Crystal record: Ga4Al2AsSb5 (P3m1)

The starting structure is that of GaSb (F-43m), with 1/6 of the Sb replaced by As and 1/3 of the Ga replaced by Al in one ordered arrangement.

How was it computed?
Structure relaxed by r2SCAN in our DFT code. Relaxed separately: the hybrid HSE06 (our DFT code) and PBEsol (our DFT code).

Computing times, on virtual CPUs of a shared AMD EPYC server
Method | k-points | One run
r2SCAN (our DFT code) | 8×8×2 | 1.7 min on 1 CPU
PBEsol (our DFT code) | 8×8×2 | 42 s on 1 CPU
r2SCAN+rVV10+SOC (our DFT code) | 8×8×2 | 86 s on 4 CPUs
HLE17 (VASP) | 8×8×2 | not given
HSE06 (our DFT code) | 8×8×2 | 80 s on 8 CPUs
r2SCAN0 (VASP) | 4×4×1 | not given
One run is the wall time to compute the 12-atom cell from scratch, at fixed geometry with those k-points, plus any analysis of its bands, orbitals and charges, which differs between methods. Semilocal runs correct the energies, forces and stresses of r2SCAN0 (VASP) for a coarse k-mesh, and a single run's time leaves them out.

Spin-orbit coupling is left out of the properties listed below, though the crystal holds Sb.

Where are the atoms?
The crystal is trigonal (P3m1). Its primitive cell in extended XYZ format, in Å:
12
Lattice="4.2983 0 0 -2.1491 3.7224 0 0 0 21.0418" pbc="T T T"
Al 2.149 1.241 6.905
Al 0 0 10.504
Ga 0 0 0.151
Ga 0 2.482 3.328
Ga 0 2.482 14.078
Ga 2.149 1.241 17.631
As 0 2.482 0.869
Sb 2.149 1.241 4.237
Sb 0 0 7.832
Sb 0 2.482 11.424
Sb 2.149 1.241 14.979
Sb 0 0 18.53

What does the calculation predict?
Band gap (eV): r2SCAN gives 0.00, HSE06 gives 0.23, PBEsol gives 0.00
Formation energy (eV/atom): r2SCAN gives −0.261, HSE06 gives −0.277, PBEsol gives −0.134
Volume per atom (Å³): r2SCAN gives 28.06, HSE06 gives 28.08, PBEsol gives 27.79
Bulk modulus (GPa): PBEsol gives 54

It has no band gap in r2SCAN. r2SCAN0 typically makes a semiconductor's gap 0.7 eV too wide. The hybrid r2SCAN0 in the program VASP disagrees on the band gap, giving 1.18 eV.

What is known of its stability?
At 0 K, r2SCAN finds no imaginary vibration at the zone centre.